Relaxed structures: VTaNbC3

In VTaNbC3, every Nb atom was replaced by Ti or Hf. Each began in the structure of VTaNbC3, and the atoms and the lattice relaxed within its symmetry.

VTaNbC3 (P3m1), relaxed in PBE (GPAW):
{"group": "P3m1", "cell": {"a": 3.114, "c": 7.539}, "sites": [["C", "1a", 0, 0, 0.1653], ["C", "1b", "1/3", "2/3", 0.513], ["C", "1c", "2/3", "1/3", 0.8222], ["Nb", "1c", "2/3", "1/3", 0.3429], ["Ta", "1b", "1/3", "2/3", 0.9914], ["V", "1a", 0, 0, 0.6652]]}

VTaHfC3 (P3m1), relaxed in PBEsol (VASP):
{"group": "P3m1", "cell": {"a": 3.124, "c": 7.543}, "sites": [["C", "1a", 0, 0, 0.1584], ["C", "1b", "1/3", "2/3", 0.5186], ["C", "1c", "2/3", "1/3", 0.8209], ["Hf", "1c", "2/3", "1/3", 0.344], ["Ta", "1b", "1/3", "2/3", 0.9855], ["V", "1a", 0, 0, 0.6726]]}

VTaHfC3 (P3m1), relaxed in PBE (GPAW):
{"group": "P3m1", "cell": {"a": 3.158, "c": 7.622}, "sites": [["C", "1a", 0, 0, 0.1575], ["C", "1b", "1/3", "2/3", 0.5182], ["C", "1c", "2/3", "1/3", 0.8225], ["Hf", "1c", "2/3", "1/3", 0.3437], ["Ta", "1b", "1/3", "2/3", 0.9856], ["V", "1a", 0, 0, 0.6726]]}

VTaHfC3 (P3m1), held on the lattice of VTaNbC3, relaxed in PBEsol (VASP):
{"group": "P3m1", "cell": {"a": 3.086, "c": 7.476}, "sites": [["C", "1a", 0, 0, 0.1588], ["C", "1b", "1/3", "2/3", 0.5194], ["C", "1c", "2/3", "1/3", 0.8199], ["Hf", "1c", "2/3", "1/3", 0.3439], ["Ta", "1b", "1/3", "2/3", 0.9858], ["V", "1a", 0, 0, 0.6722]]}
